Crystal record: Ca2ZnIn3 (Cm)

The starting structure is a calculated one, made by putting other elements into a structure from the Materials Project or the Crystallography Open Database and relaxing it with the learned potential PET-OMat.

Method
Structure relaxed by PBEsol in a DFT program. Relaxed separately: the machine-learned potential SevenNet-0.

Computing times, on virtual CPUs of a shared AMD EPYC server
Method | k-points | One run
PBEsol | 9×9×7 | 1.8 min on 1 CPU
r2SCAN | 9×9×7 | 2.6 min on 1 CPU
HSE06 | 7×7×6 | 97 s on 6 CPUs
SevenNet-0 | n/a | under 1 s on 1 CPU
One run is the wall time to compute the 6-atom cell from scratch, at fixed geometry with those k-points, plus any analysis of its bands, orbitals and charges, which differs between methods.

The plasma energy is the unscreened one, from the bands' slopes on the Fermi surface, which was sampled on a fine grid of its own, and not on the k-mesh. It is not the plasmon's energy, which is shifted by transitions between bands. Among metals that have been measured, Drude fits to optical data mostly come within 10% of such values for simple and noble metals. They are up to about 40% lower for transition metals and their compounds, and lower still for strongly correlated ones. The mean over directions is a root mean square. The resistivity is only the part that phonons cause in a perfect, ordered crystal, by the Boltzmann equation with harmonic phonons and no thermal expansion. In tests, half of 74 compounds measured 1.1 to 2 times r2SCAN's value, or 1.2 to 2.1 times PBEsol's, in part from their defects. A quarter measured more, carbides often several times as much, and a few about a third less than was computed. The mean over directions is the inverse of the mean conductivity, and is near a polycrystal's value.

Structure
The crystal is monoclinic (Cm). Its primitive cell in extended XYZ format, in Å:
6
Lattice="5.5561 -2.3886 -0.0488 5.5561 2.3886 -0.0488 -5.0135 0 5.6203" pbc="T T T"
Ca 0.027 0 0.02
Ca 8.156 0 2.314
Zn 4.852 0 2.435
In 2.886 0 4.539
In 3.379 0 0.175
In 0.275 0 3.301

Properties
Formation energy (eV/atom): PBEsol gives −0.434, SevenNet-0 gives −0.423
Volume per atom (Å³): PBEsol gives 24.67, SevenNet-0 gives 25.77
Resistivity from phonons at 300 K (mean over directions), in μΩ cm: PBEsol gives 32.4
Drude plasma energy (mean over directions), in eV: PBEsol gives 3.81

It has no band gap in PBEsol. It has none in HSE06 either.

Stability
At 0 K, PBEsol finds no imaginary vibration in a supercell of 108 atoms.